Relaxed structures: CaPd4Ga2Al

Films of CaPd4Ga2Al with (10-10) faces were cut to different thicknesses. Each has the bulk's composition, and bare surfaces. Indices refer to the conventional cell of the ordered crystal (R-3m). The in-plane lattice was held at the bulk's, and all atoms relaxed.

CaPd4Ga2Al (R-3m), relaxed in PBEsol:
{"group": "R-3m", "cell": {"a": 4.313, "c": 24.502}, "sites": [["Al", "3b", 0, 0, 0.5], ["Ca", "3a", 0, 0, 0], ["Ga", "6c", 0, 0, 0.2449], ["Pd", "6c", 0, 0, 0.1326], ["Pd", "6c", 0, 0, 0.402]]}

The (10-10) surface of CaPd4Ga2Al (R-3m), 3.7 Å film, relaxed in r2SCAN:
24
Lattice="4.3287 0 0 0 24.8782 0 0 0 15.49" pbc="T T F"
Ca 2.164 7.536 5.544
Ga 2.164 13.09 5.935
Pd 2.164 10.577 6.073
Pd 2.164 4.76 6.509
Ga 2.164 2.146 6.907
Ga 0 9.542 7.08
Pd 0 12.216 7.22
Al 2.164 21.724 7.176
Pd 0 6.799 7.408
Pd 2.164 19.193 7.378
Pd 2.164 24.503 7.388
Al 0 4.146 7.745
Ca 0 16.585 7.745
Pd 0 1.494 8.082
Pd 2.164 8.668 8.102
Pd 2.164 13.978 8.112
Al 2.164 11.447 8.314
Pd 0 20.954 8.27
Ga 0 23.629 8.41
Ga 2.164 6.147 8.583
Pd 2.164 3.532 8.981
Pd 2.164 22.594 9.417
Ga 2.164 20.081 9.555
Ca 2.164 0.757 9.946

The (10-10) surface of CaPd4Ga2Al (R-3m), 3.7 Å film, relaxed in PBEsol:
24
Lattice="4.3128 0 0 0 24.5019 0 0 0 15.49" pbc="T T F"
Ca 2.156 7.423 5.522
Ga 2.156 12.936 5.894
Pd 2.156 10.446 6.048
Pd 2.156 4.699 6.519
Ga 2.156 2.091 6.901
Ga 0 9.431 7.045
Pd 0 12.097 7.169
Al 2.156 21.355 7.199
Pd 0 6.719 7.384
Pd 2.156 18.841 7.416
Pd 2.156 24.114 7.433
Al 0 4.084 7.745
Ca 0 16.335 7.745
Pd 0 1.449 8.106
Pd 2.156 8.555 8.057
Pd 2.156 13.828 8.074
Al 2.156 11.314 8.291
Pd 0 20.572 8.321
Ga 0 23.239 8.445
Ga 2.156 6.077 8.589
Pd 2.156 3.469 8.971
Pd 2.156 22.223 9.442
Ga 2.156 19.733 9.596
Ca 2.156 0.745 9.968

The (10-10) surface of CaPd4Ga2Al (R-3m), 5.0 Å film, relaxed in r2SCAN:
32
Lattice="4.3287 0 0 0 24.8782 0 0 0 16.735" pbc="T T F"
Ga 2.164 14.82 6.114
Pd 2.164 12.335 6.409
Ca 0 17.229 6.447
Pd 0 20.585 6.75
Ga 0 23.191 6.724
Ca 2.164 7.641 7.04
Ga 2.164 1.812 7.08
Pd 2.164 4.398 7.153
Ga 0 11.219 7.221
Pd 0 14.048 7.199
Pd 2.164 24.16 7.384
Pd 2.164 18.953 7.623
Al 2.164 21.574 7.609
Al 0 3.436 7.982
Pd 0 0.855 8.231
Pd 0 6.087 8.284
Pd 2.164 10.498 8.451
Pd 2.164 15.73 8.504
Al 2.164 13.149 8.753
Al 0 19.89 9.126
Pd 0 22.511 9.112
Pd 0 17.304 9.351
Pd 2.164 2.537 9.536
Ga 2.164 5.366 9.514
Pd 0 12.187 9.582
Ca 0 8.944 9.695
Ga 0 14.773 9.655
Ga 2.164 18.273 10.011
Pd 2.164 20.879 9.985
Pd 0 4.251 10.326
Ca 2.164 24.235 10.288
Ga 0 1.766 10.621

The (10-10) surface of CaPd4Ga2Al (R-3m), 5.0 Å film, relaxed in PBEsol:
32
Lattice="4.3128 0 0 0 24.5019 0 0 0 16.735" pbc="T T F"
Ga 2.156 14.613 6.068
Pd 2.156 12.154 6.411
Ca 0 16.991 6.378
Ga 0 22.829 6.682
Pd 0 20.222 6.755
Ga 2.156 1.744 7.1
Ca 2.156 7.532 7.052
Pd 2.156 4.323 7.168
Ga 0 11.055 7.212
Pd 0 13.857 7.183
Pd 2.156 23.746 7.476
Pd 2.156 18.606 7.648
Al 2.156 21.202 7.584
Al 0 3.365 7.985
Pd 0 0.793 8.301
Pd 0 5.992 8.281
Pd 2.156 15.542 8.434
Pd 2.156 10.342 8.454
Al 2.156 12.97 8.75
Pd 0 22.23 9.087
Al 0 19.634 9.151
Pd 0 17.09 9.259
Ga 2.156 5.28 9.523
Pd 2.156 2.478 9.552
Pd 0 12.011 9.567
Ga 0 14.59 9.635
Ca 0 8.802 9.683
Pd 2.156 20.615 9.98
Ga 2.156 18.008 10.053
Pd 0 4.18 10.324
Ca 2.156 23.845 10.357
Ga 0 1.721 10.667

The (10-10) surface of CaPd4Ga2Al (R-3m), 6.2 Å film, relaxed in r2SCAN:
40
Lattice="4.3287 0 0 0 24.8782 0 0 0 17.98" pbc="T T F"
Ga 2.164 1.973 5.923
Pd 2.164 4.518 6.164
Pd 2.164 24.3 6.186
Ga 2.164 13.884 6.613
Ga 0 23.242 6.617
Ca 2.164 8.08 6.696
Pd 2.164 11.359 6.843
Pd 0 1.096 6.908
Pd 2.164 19.386 7.111
Al 2.164 21.862 7.111
Al 0 3.58 7.254
Pd 0 6.066 7.302
Pd 0 13.154 7.715
Ga 0 10.44 7.867
Ca 0 17.249 8.038
Pd 0 20.967 8.096
Pd 2.164 2.791 8.358
Ga 2.164 5.527 8.486
Pd 2.164 15.033 8.779
Ca 2.164 0 8.99
Al 2.164 12.439 8.99
Pd 2.164 9.845 9.201
Ga 2.164 19.351 9.494
Pd 2.164 22.087 9.622
Pd 0 3.911 9.884
Ca 0 7.629 9.942
Ga 0 14.438 10.113
Pd 0 11.724 10.265
Pd 0 18.812 10.678
Al 0 21.299 10.726
Al 2.164 3.016 10.869
Pd 2.164 5.492 10.869
Pd 2.164 13.52 11.137
Pd 0 23.782 11.072
Ca 2.164 16.798 11.284
Ga 0 1.636 11.363
Ga 2.164 10.994 11.367
Pd 2.164 0.578 11.794
Pd 2.164 20.36 11.816
Ga 2.164 22.905 12.057

The (10-10) surface of CaPd4Ga2Al (R-3m), 6.2 Å film, relaxed in PBEsol:
40
Lattice="4.3128 0 0 0 24.5019 0 0 0 17.98" pbc="T T F"
Ga 2.156 1.866 6.092
Pd 2.156 4.433 6.317
Pd 2.156 23.757 6.315
Ga 2.156 13.735 6.617
Ca 2.156 7.889 6.724
Pd 2.156 11.216 6.828
Al 2.156 21.268 6.924
Pd 2.156 18.843 6.957
Pd 0 0.976 7.051
Ga 0 22.833 7.157
Al 0 3.47 7.352
Pd 0 5.957 7.432
Pd 0 12.996 7.724
Ga 0 10.3 7.83
Ca 0 16.874 7.974
Pd 0 20.386 8.041
Pd 2.156 2.766 8.556
Ga 2.156 5.467 8.633
Pd 2.156 14.821 8.821
Ca 2.156 0 8.99
Al 2.156 12.251 8.99
Pd 2.156 9.681 9.159
Ga 2.156 19.034 9.347
Pd 2.156 21.736 9.424
Pd 0 4.116 9.939
Ca 0 7.628 10.006
Ga 0 14.201 10.15
Pd 0 11.506 10.256
Pd 0 18.545 10.548
Al 0 21.032 10.628
Ga 0 1.669 10.823
Pd 0 23.525 10.929
Pd 2.156 5.659 11.023
Al 2.156 3.234 11.056
Pd 2.156 13.286 11.152
Ca 2.156 16.613 11.256
Ga 2.156 10.766 11.363
Pd 2.156 0.745 11.665
Pd 2.156 20.069 11.663
Ga 2.156 22.635 11.888
